Relaxed structures: MgMoF6

In MgMoF6, every Mg atom was replaced by Cu or Cd. Each began in the structure of MgMoF6, and the atoms and the lattice relaxed within its symmetry.

MgMoF6 (R-3), spin-polarized, relaxed in PBEsol:
{"group": "R-3", "cell": {"a": 5.552, "c": 13.618}, "sites": [["F", "18f", 0.0028, 0.5168, 0.2493], ["Mg", "3a", 0, 0, 0], ["Mo", "3b", 0, 0, 0.5]]}

CuMoF6 (R-3), spin-polarized, unstable to distortion according to a learned potential, relaxed in PBEsol:
{"group": "R-3", "cell": {"a": 5.117, "c": 13.995}, "sites": [["Cu", "3a", 0, 0, 0], ["F", "18f", 0.0158, 0.639, 0.2463], ["Mo", "3b", 0, 0, 0.5]]}

CdMoF6 (R-3), spin-polarized, relaxed in PBEsol:
{"group": "R-3", "cell": {"a": 5.387, "c": 14.706}, "sites": [["Cd", "3a", 0, 0, 0], ["F", "18f", 0.0263, 0.3895, 0.2449], ["Mo", "3b", 0, 0, 0.5]]}

CdMoF6 (R-3), held on the lattice of MgMoF6, spin-polarized, relaxed in PBEsol:
{"group": "R-3", "cell": {"a": 5.551, "c": 13.619}, "sites": [["Cd", "3a", 0, 0, 0], ["F", "18f", 0.0268, 0.303, 0.5806], ["Mo", "3b", 0, 0, 0.5]]}
